Relaxed structures: Co4PdSe8

In Co4PdSe8, one Co atom in 8 was replaced by Al, Fe or Zn. All runs used one cell of 26 atoms, in which the atoms and the lattice relaxed.

Co4PdSe8 (I-4m2), relaxed in r2SCAN:
{"group": "I-4m2", "cell": {"a": 7.047, "c": 9.987}, "sites": [["Co", "8i", 0, 0.2432, 0.3785], ["Pd", "2a", 0, 0, 0], ["Se", "8i", 0, 0.2266, 0.613], ["Se", "8i", 0, 0.2784, 0.1397]]}

Co4PdSe8 (I-4m2), relaxed in PBEsol:
{"group": "I-4m2", "cell": {"a": 6.962, "c": 9.86}, "sites": [["Co", "8i", 0, 0.2426, 0.3786], ["Pd", "2a", 0, 0, 0], ["Se", "8i", 0, 0.2291, 0.6142], ["Se", "8i", 0, 0.2792, 0.1399]]}

Al substituting for Co in Co4PdSe8 (I-4m2), 1 in 8, relaxed in r2SCAN:
26
Lattice="5.064 -0.0629 5.064 4.9914 0 -4.9914 -0.0633 9.9888 -0.0633" pbc="T T T"
Co 3.758 3.761 -3.79
Se 3.812 6.131 -3.751
Se 3.58 1.374 -3.587
Se 1.404 1.374 -1.412
Se 3.591 3.569 -1.401
Se 6.293 6.387 -1.422
Co 3.787 1.201 -1.205
Co 1.201 3.761 -1.234
Se 1.241 6.131 -1.179
Co 6.167 8.77 -1.243
Se 3.823 8.859 -1.169
Se 6.127 1.118 -1.092
Pd -0.052 9.988 -0.052
Pd 5.011 4.931 0.019
Se 3.9 1.118 1.136
Se 1.1 3.875 1.1
Se 6.091 8.817 1.099
Co 1.19 6.216 1.19
Co 3.748 8.77 1.175
Co 6.248 1.158 1.257
Se 3.569 6.387 1.301
Se 6.428 3.535 1.437
Se 1.359 8.619 1.359
Se 3.556 8.683 3.556
Al 3.845 6.096 3.845
Se 3.895 3.622 3.895

Al substituting for Co in Co4PdSe8 (I-4m2), 1 in 8, relaxed in PBEsol:
26
Lattice="5.0022 -0.064 5.0022 4.9287 0 -4.9287 -0.0643 9.882 -0.0643" pbc="T T T"
Co 3.707 3.724 -3.748
Se 3.752 6.074 -3.671
Se 3.53 1.371 -3.544
Se 1.385 1.371 -1.398
Se 3.537 3.526 -1.392
Se 6.2 6.324 -1.408
Co 3.733 1.191 -1.196
Co 1.181 3.724 -1.221
Se 1.258 6.074 -1.176
Co 6.09 8.673 -1.215
Se 3.763 8.76 -1.165
Se 6.054 1.112 -1.09
Pd 0.021 0.002 0.021
Pd 4.947 4.867 0.018
Se 3.839 1.112 1.125
Se 1.092 3.829 1.092
Se 6.034 8.709 1.105
Co 6.17 1.136 1.241
Co 1.178 6.146 1.178
Co 3.714 8.673 1.162
Se 3.521 6.324 1.271
Se 1.347 8.517 1.347
Se 6.346 3.492 1.417
Se 3.511 8.6 3.511
Se 3.832 3.554 3.832
Al 3.798 6.031 3.798

Fe substituting for Co in Co4PdSe8 (I-4m2), 1 in 8, spin-polarized, relaxed in r2SCAN:
26
Lattice="4.9938 -0.0049 4.9938 4.9933 0 -4.9933 -0.0049 10.011 -0.0049" pbc="T T T"
Se 3.844 6.148 -3.756
Se 3.584 3.609 -1.409
Se 6.344 6.407 -1.41
Co 3.776 1.232 -1.217
Co 6.214 8.792 -1.223
Se 6.119 1.122 -1.129
Se 1.238 6.148 -1.149
Se 3.87 8.901 -1.123
Pd 0.001 0.016 0.001
Pd 4.981 5.004 -0.012
Se 3.864 1.122 1.125
Se 1.116 3.885 1.116
Se 6.119 8.878 1.126
Co 6.206 1.211 1.212
Co 8.75 3.79 1.196
Co 1.2 6.244 1.2
Co 3.771 8.792 1.221
Se 8.593 1.407 1.387
Se 6.368 3.594 1.375
Se 3.584 6.407 1.351
Se 1.384 8.629 1.384
Se 6.38 1.407 3.599
Se 3.602 8.641 3.602
Se 3.843 3.756 3.843
Co 6.189 3.79 3.757
Fe 3.85 6.138 3.85

Fe substituting for Co in Co4PdSe8 (I-4m2), 1 in 8, spin-polarized, relaxed in PBEsol:
26
Lattice="4.9092 0.0421 4.9092 4.9229 0 -4.9229 0.0422 9.8116 0.0422" pbc="T T T"
Se 3.804 6.098 -3.677
Se 3.512 3.583 -1.411
Se 6.364 6.261 -1.349
Co 3.71 1.241 -1.212
Co 6.177 8.615 -1.16
Se 6.036 1.127 -1.128
Se 1.246 6.098 -1.119
Se 3.853 8.729 -1.069
Pd 4.893 4.938 -0.03
Se 3.795 1.127 1.113
Se 1.144 3.772 1.144
Co 8.64 3.819 1.125
Co 6.116 1.244 1.193
Co 1.212 6.097 1.212
Se 6.091 8.726 1.168
Se 8.464 1.456 1.344
Co 3.763 8.615 1.254
Se 6.281 3.606 1.358
Se 3.574 6.261 1.441
Se 1.409 8.443 1.409
Se 6.267 1.456 3.542
Se 3.608 8.409 3.608
Se 3.729 3.681 3.729
Co 6.048 3.819 3.717
Fe 3.84 5.98 3.84
Pd 4.904 0.052 4.904

Zn substituting for Co in Co4PdSe8 (I-4m2), 1 in 8, relaxed in r2SCAN:
26
Lattice="5.0949 -0.1506 5.0949 4.9463 0 -4.9463 -0.1513 10.0562 -0.1513" pbc="T T T"
Co 3.705 3.776 -3.772
Se 3.753 6.103 -3.769
Se 3.545 1.377 -3.562
Se 1.384 1.377 -1.401
Se 3.571 3.564 -1.375
Se 6.164 6.44 -1.435
Co 6.056 8.808 -1.287
Co 3.764 1.201 -1.182
Co 1.174 3.776 -1.242
Se 1.177 6.103 -1.194
Se 3.715 8.922 -1.232
Se 6.111 1.092 -1.048
Pd -0.148 10.012 -0.148
Pd 5 4.945 0.054
Se 1.097 3.891 1.097
Co 1.144 6.24 1.144
Co 3.659 8.808 1.11
Se 6.003 8.835 1.057
Se 3.899 1.092 1.164
Se 3.511 6.44 1.218
Co 6.246 1.102 1.3
Se 1.271 8.654 1.271
Se 6.401 3.478 1.455
Se 3.468 8.732 3.468
Zn 3.758 6.043 3.758
Se 3.923 3.518 3.923

Zn substituting for Co in Co4PdSe8 (I-4m2), 1 in 8, relaxed in PBEsol:
26
Lattice="5.0312 -0.1469 5.0312 4.8866 0 -4.8866 -0.1476 9.9342 -0.1476" pbc="T T T"
Co 3.649 3.735 -3.741
Se 3.697 6.047 -3.69
Se 3.491 1.371 -3.525
Se 1.362 1.371 -1.395
Se 3.512 3.52 -1.375
Se 6.091 6.366 -1.416
Co 3.709 1.193 -1.178
Co 1.146 3.735 -1.238
Se 1.197 6.047 -1.19
Co 5.992 8.701 -1.247
Se 3.666 8.812 -1.221
Se 6.036 1.092 -1.056
Pd -0.129 9.896 -0.129
Pd 4.934 4.872 0.047
Se 3.831 1.092 1.15
Se 1.078 3.849 1.078
Co 1.14 6.169 1.14
Co 3.639 8.701 1.106
Se 5.959 8.706 1.072
Se 3.47 6.366 1.204
Co 6.161 1.075 1.274
Se 1.27 8.543 1.27
Se 6.318 3.434 1.431
Se 3.431 8.627 3.431
Zn 3.73 5.956 3.73
Se 3.849 3.44 3.849
